Relaxed structures: C2H6Zn

Hydrostatic pressure was applied to C2H6Zn. The atoms and the lattice relaxed at each pressure.

C2H6Zn (P21/c), relaxed in LDA (VASP):
{"group": "P2_1/c", "cell": {"a": 3.661, "b": 6.468, "c": 7.137, "beta": 117.94}, "sites": [["C", "4e", 0.2943, 0.7005, 0.7156], ["H", "4e", 0.1388, 0.6472, 0.1734], ["H", "4e", 0.3258, 0.6511, 0.8707], ["H", "4e", 0.3913, 0.2181, 0.7682], ["Zn", "2a", 0, 0, 0]]}

C2H6Zn (P21/c), relaxed in r2SCAN+D4 (our DFT code):
{"group": "P2_1/c", "cell": {"a": 3.862, "b": 6.704, "c": 7.464, "beta": 118.99}, "sites": [["C", "4e", 0.2907, 0.6965, 0.7077], ["H", "4e", 0.1435, 0.6584, 0.1665], ["H", "4e", 0.3251, 0.6509, 0.8559], ["H", "4e", 0.4136, 0.2138, 0.7755], ["Zn", "2a", 0, 0, 0]]}

C2H6Zn (P21/c), at 2 GPa, relaxed in r2SCAN+D4 (our DFT code):
{"group": "P2_1/c", "cell": {"a": 3.666, "b": 6.522, "c": 7.013, "beta": 118.5}, "sites": [["C", "4e", 0.3093, 0.6899, 0.7315], ["H", "4e", 0.1627, 0.6592, 0.193], ["H", "4e", 0.3385, 0.6374, 0.8857], ["H", "4e", 0.3789, 0.2049, 0.7498], ["Zn", "2a", 0, 0, 0]]}

C2H6Zn (P21/c), at 4 GPa, relaxed in r2SCAN+D4 (our DFT code):
{"group": "P2_1/c", "cell": {"a": 3.561, "b": 6.4, "c": 6.8, "beta": 118.26}, "sites": [["C", "4e", 0.316, 0.6891, 0.7419], ["H", "4e", 0.1683, 0.6565, 0.2025], ["H", "4e", 0.3411, 0.6349, 0.8993], ["H", "4e", 0.3628, 0.2026, 0.7378], ["Zn", "2a", 0, 0, 0]]}

C2H6Zn (P21/c), at 8 GPa, relaxed in HSE06+D3 (VASP):
{"group": "P2_1/c", "cell": {"a": 3.438, "b": 6.26, "c": 6.543, "beta": 118.01}, "sites": [["C", "4e", 0.3249, 0.6871, 0.7577], ["H", "4e", 0.1786, 0.6543, 0.2143], ["H", "4e", 0.3396, 0.6317, 0.9182], ["H", "4e", 0.3406, 0.1951, 0.7185], ["Zn", "2a", 0, 0, 0]]}

C2H6Zn (P21/c), at 8 GPa, relaxed in rVV10 (our DFT code):
{"group": "P2_1/c", "cell": {"a": 3.455, "b": 6.39, "c": 6.54, "beta": 117.78}, "sites": [["C", "4e", 0.326, 0.6811, 0.7612], ["H", "4e", 0.1824, 0.662, 0.2187], ["H", "4e", 0.3316, 0.6257, 0.9203], ["H", "4e", 0.3374, 0.1884, 0.7113], ["Zn", "2a", 0, 0, 0]]}

C2H6Zn (P21/c), at 8 GPa, relaxed in r2SCAN+D3(BJ) (our DFT code):
{"group": "P2_1/c", "cell": {"a": 3.421, "b": 6.23, "c": 6.539, "beta": 118.09}, "sites": [["C", "4e", 0.3249, 0.6895, 0.7545], ["H", "4e", 0.1745, 0.6517, 0.2123], ["H", "4e", 0.3411, 0.2002, 0.7239], ["H", "4e", 0.3464, 0.634, 0.9166], ["Zn", "2a", 0, 0, 0]]}

C2H6Zn (P21/c), at 8 GPa, relaxed in LDA (VASP):
{"group": "P2_1/c", "cell": {"a": 3.339, "b": 6.142, "c": 6.414, "beta": 117.71}, "sites": [["C", "4e", 0.3283, 0.6898, 0.758], ["H", "4e", 0.1718, 0.6471, 0.2147], ["H", "4e", 0.3272, 0.2, 0.7232], ["H", "4e", 0.3527, 0.6324, 0.9257], ["Zn", "2a", 0, 0, 0]]}

C2H6Zn (P21/c), at 8 GPa, relaxed in r2SCAN+D4 (our DFT code):
{"group": "P2_1/c", "cell": {"a": 3.429, "b": 6.237, "c": 6.554, "beta": 118.07}, "sites": [["C", "4e", 0.3241, 0.6896, 0.7536], ["H", "4e", 0.1738, 0.6518, 0.2117], ["H", "4e", 0.3427, 0.2007, 0.725], ["H", "4e", 0.346, 0.6341, 0.9154], ["Zn", "2a", 0, 0, 0]]}
